Computed properties of ScTiCu4ZnAl (P4/mmm)

ScTiCu4ZnAl was built from ScTiCu4GaAl (P4/mmm) by replacing Ga by Zn.

How was it computed?
We optimised the atoms and lattice with plane-wave r2SCAN in our DFT code, keeping the symmetry. For comparison we relaxed it with PBEsol (our DFT code).

Computing times, on virtual CPUs of a shared AMD EPYC server
Method | k-points | One run
r2SCAN (our DFT code) | 9×9×6 | 58 s on 1 CPU
PBEsol (our DFT code) | 9×9×6 | 32 s on 1 CPU
rMS-RPBEl (VASP) | 9×9×6 | not given
LAK (VASP) | 9×9×6 | not given
HSE06 (our DFT code) | 7×7×5 | 56 s on 4 CPUs
HISS (our DFT code) | 7×7×5 | 57 s on 4 CPUs
One run is the wall time to compute the 8-atom cell from scratch, at fixed geometry with those k-points, plus any analysis of its bands, orbitals and charges, which differs between methods.

The resistivity is only the part that phonons cause in a perfect, ordered crystal, by the Boltzmann equation with harmonic phonons and no thermal expansion. In tests, half of 74 compounds measured 1.1 to 2 times r2SCAN's value, or 1.2 to 2.1 times PBEsol's, in part from their defects. A quarter measured more, carbides often several times as much, and a few about a third less than was computed. The mean over directions is the inverse of the mean conductivity, and is near a polycrystal's value.

Where are the atoms?
data_ScTiCu4ZnAl
_symmetry_space_group_name_H-M 'P4/mmm'
_symmetry_Int_Tables_number 123
_cell_length_a 4.244
_cell_length_b 4.244
_cell_length_c 6.146
_cell_angle_alpha 90
_cell_angle_beta 90
_cell_angle_gamma 90
loop_
_atom_site_label
_atom_site_fract_x
_atom_site_fract_y
_atom_site_fract_z
Al1 0 0 0.5
Sc1 0 0 0
Ti1 0.5 0.5 0.5
Cu1 0 0.5 0.2652
Zn1 0.5 0.5 0

What does the calculation predict?
Method | Formation energy (eV/atom) | Volume per atom (Å³) | Resistivity from phonons at 300 K (mean over directions), in μΩ cm | Bulk modulus (GPa)
r2SCAN | −0.325 | 13.84 | 18.8 | n/a
PBEsol | −0.314 | 13.63 | 19.4 | 130

It has no band gap in r2SCAN. It has none in HSE06 or HISS either.

What is known of its stability?
At 0 K, r2SCAN finds no imaginary vibration in a supercell of 144 atoms, though the machine-learned potential PET-OMAD-S finds a vibration that is very soft or unstable.